Crystal record: Ru3Mo2NiCu2 (C222)

Ru3Mo2NiCu2 was derived from Ru3Co2NiCu2 (C222; itself made from Co3Cu by substitution) by replacing Co by Mo.

Structure relaxed by PBEsol in the program VASP. Also run on that structure: SCAN (VASP). Relaxed separately: the machine-learned potential PET-OMat-S.

Computing times, on virtual CPUs of a shared server
Method | k-points | One run
PBEsol (VASP) | 9×9×7 | 97 s on 4 CPUs
SCAN (VASP) | 9×9×7 | 4.1 min on 8 CPUs
PET-OMat-S | n/a | under 1 s on 1 CPU
One run is the wall time to compute the 8-atom cell from scratch, at fixed geometry with those k-points, plus any analysis of its bands, orbitals and charges, which differs between methods.

The density of states is a broadened average over interpolated bands, and can be 20% or more from the value at the Fermi level itself. The properties listed below are for a state with no moment on Ni.

The crystal is orthorhombic (C222). Its primitive cell in extended XYZ format, in Å:
8
Lattice="-3.8593 2.6035 0 3.8593 2.6035 0 0 0 -5.1852" pbc="T T T"
Mo 0 2.603 0
Mo 0 0 -2.593
Ni 0 0 0
Cu 1.93 1.302 -3.907
Cu -1.93 1.302 -1.279
Ru -1.93 1.302 -3.889
Ru 0 2.603 -2.593
Ru 1.93 1.302 -1.296

Method | Formation energy (eV/atom) | Volume per atom (Å³) | Bulk modulus (GPa) | Density of states at E_F (states/eV per atom)
PBEsol | 0.143 | 13.02 | n/a | 0.98
PET-OMat-S | 0.149 | 13.44 | 234 | n/a
SCAN | n/a | n/a | n/a | 0.88

It has no band gap in PBEsol, and the states at the Fermi level are mainly Ru d and Mo d.

At 0 K, PET-OMat-S finds it unstable, with imaginary vibration in a supercell of 64 atoms (down to 32i cm⁻¹). In PBEsol it is unstable against its elements.